Relaxed structures: Mg2AsI

Biaxial strain was applied to Mg2AsI in the (0001) plane. Positive strain is tensile. Indices refer to the conventional cell of the ordered crystal (R3m). The atoms and the rest of the lattice relaxed, so that the only stress is the imposed one.

Mg2AsI (R3m), -3% biaxial strain in the (0001) plane, relaxed in PBEsol (VASP):
{"group": "R3m", "cell": {"a": 4.287, "c": 22.617}, "sites": [["As", "3a", 0, 0, 0.8685], ["I", "3a", 0, 0, 0.3785], ["Mg", "3a", 0, 0, 0.5256], ["Mg", "3a", 0, 0, 0.9773]]}

Mg2AsI (R3m), -1.5% biaxial strain in the (0001) plane, relaxed in PBEsol (VASP):
{"group": "R3m", "cell": {"a": 4.353, "c": 22.374}, "sites": [["As", "3a", 0, 0, 0.8676], ["I", "3a", 0, 0, 0.3781], ["Mg", "3a", 0, 0, 0.5266], ["Mg", "3a", 0, 0, 0.9778]]}

Mg2AsI (R3m), +1.5% biaxial strain in the (0001) plane, relaxed in PBEsol (VASP):
{"group": "R3m", "cell": {"a": 4.486, "c": 21.912}, "sites": [["As", "3a", 0, 0, 0.1338], ["I", "3a", 0, 0, 0.6225], ["Mg", "3a", 0, 0, 0.021], ["Mg", "3a", 0, 0, 0.4727]]}

Mg2AsI (R3m), +3% biaxial strain in the (0001) plane, relaxed in PBEsol (VASP):
{"group": "R3m", "cell": {"a": 4.552, "c": 21.686}, "sites": [["As", "3a", 0, 0, 0.1343], ["I", "3a", 0, 0, 0.6228], ["Mg", "3a", 0, 0, 0.0202], ["Mg", "3a", 0, 0, 0.4727]]}

Mg2AsI (R3m), +3% biaxial strain in the (0001) plane, other dimensions held, relaxed in PBEsol (VASP):
{"group": "R3m", "cell": {"a": 4.552, "c": 22.14}, "sites": [["As", "3a", 0, 0, 0.133], ["I", "3a", 0, 0, 0.6239], ["Mg", "3a", 0, 0, 0.021], ["Mg", "3a", 0, 0, 0.4721]]}
